Tetragonal Mg2YZn4 from first principles

Mg2YZn4 was modelled from Mg2LaZn4 (I4/mmm) by replacing La by Y.

Our DFT code relaxed the cell in r2SCAN, with our DFT code's soft PAW datasets, plane waves to 500 eV, Gaussian smearing of 0.1 eV. A copy was also relaxed with PBEsol (our DFT code) and the machine-learned potential PET-OMAD-S.

Computing times, on virtual CPUs of a shared Intel Xeon server
Method | k-points | One run
r2SCAN (our DFT code) | 9×9×9 | 86 s on 1 CPU
r2SCAN (GPAW) | 9×9×9 | not given
PBEsol (our DFT code) | 9×9×9 | 65 s on 1 CPU
r2SCAN+rVV10+SOC (our DFT code) | 9×9×9 | 98 s on 2 CPUs
HSE06 (our DFT code) | 7×7×7 | 82 s on 6 CPUs
HSEsol+SOC (our DFT code) | 7×7×7 | 3.4 min on 16 CPUs
PET-OMAD-S | n/a | under 1 s on 1 CPU
One run is the wall time to compute the 7-atom cell from scratch, at fixed geometry with those k-points, plus any analysis of its bands, orbitals and charges, which differs between methods.

The density of states is a broadened average over interpolated bands, and can be 20% or more from the value at the Fermi level itself.

Property | r2SCAN | PBEsol | PET-OMAD-S
Formation energy (eV/atom) | −0.239 | −0.213 | −0.241
Volume per atom (Å³) | 18.19 | 17.82 | 17.79
Bulk modulus (GPa) | n/a | n/a | 61
Density of states at E_F (states/eV per atom) | 0.34 | 0.37 | n/a
Highest phonon at Γ (cm⁻¹) | n/a | 398 | 394

It has no band gap in r2SCAN, and the states at the Fermi level are mainly Y d and Zn p. It has none in HSE06 or HSEsol+SOC either.

At 0 K, PBEsol finds an imaginary vibration in a supercell of 56 atoms, which may only come from too few k-points.

data_Mg2YZn4
_symmetry_space_group_name_H-M 'I4/mmm'
_symmetry_Int_Tables_number 139
_cell_length_a 6.801
_cell_length_b 6.801
_cell_length_c 5.505
_cell_angle_alpha 90
_cell_angle_beta 90
_cell_angle_gamma 90
loop_
_atom_site_label
_atom_site_fract_x
_atom_site_fract_y
_atom_site_fract_z
Mg1 0 0.5 0.25
Zn1 0.312 0.312 0
Y1 0 0 0